Crystal record: Bi2IrAlO6 (P4/mmm)

This crystal was derived from Bi2RuFeO6 (P2/m; itself made from BiFeO3 by substitution) by replacing Fe by V, then replacing V by Al, then replacing Ru by Ir.

r2SCAN: meta-GGA DFT (our DFT code), gave the structure
PBEsol: plane-wave DFT (our DFT code), relaxed for itself
MACE-MPA-0: machine-learned potential, relaxed for itself

Computing times, on virtual CPUs of a shared Intel Xeon (Granite Rapids) server
Method | k-points | One run
r2SCAN (our DFT code) | 9×6×6 | 74 s on 1 CPU
r2SCAN (GPAW) | 9×6×6 | not given
PBEsol (our DFT code) | 9×6×6 | 36 s on 1 CPU
LAK (VASP) | 9×6×6 | not given
MACE-MPA-0 | n/a | under 1 s on 1 CPU
One run is the wall time to compute the 10-atom cell from scratch, at fixed geometry with those k-points, plus any analysis of its bands, orbitals and charges, which differs between methods.

A machine-learned potential finds that this structure, once disturbed, distorts and gains at least 172 meV per atom. The density of states is a broadened average over interpolated bands, and can be 20% or more from the value at the Fermi level itself.

The crystal is tetragonal (P4/mmm). Its primitive cell in JSON:
{"lattice_angstrom": [[3.9028, 0.0, 0.019], [0.0, 5.4604, 0.0], [-0.0265, 0.0, 5.4604]], "species": ["O", "O", "O", "O", "O", "O", "Al", "Ir", "Bi", "Bi"], "fractional": [[0.5, 0.7584, 0.2584], [0.0, 0.0, 0.5], [0.5, 0.2416, 0.2584], [0.5, 0.2416, 0.7416], [0.0, 0.5, 0.0], [0.5, 0.7584, 0.7416], [0.5, 0.0, 0.5], [0.5, 0.5, 0.0], [0.0, 0.0, 0.0], [0.0, 0.5, 0.5]]}

Property | r2SCAN | PBEsol | MACE-MPA-0
Formation energy (eV/atom) | −1.357 | −1.307 | −1.409
Volume per atom (Å³) | 11.64 | 11.54 | 11.83
Density of states at E_F (states/eV per atom) | 0.20 | 0.27 | n/a
Highest phonon at Γ (cm⁻¹) | n/a | 753 | 725

It has no band gap in r2SCAN, and the states at the Fermi level are mainly Ir d and O p.

At 0 K, PBEsol finds it unstable against strain.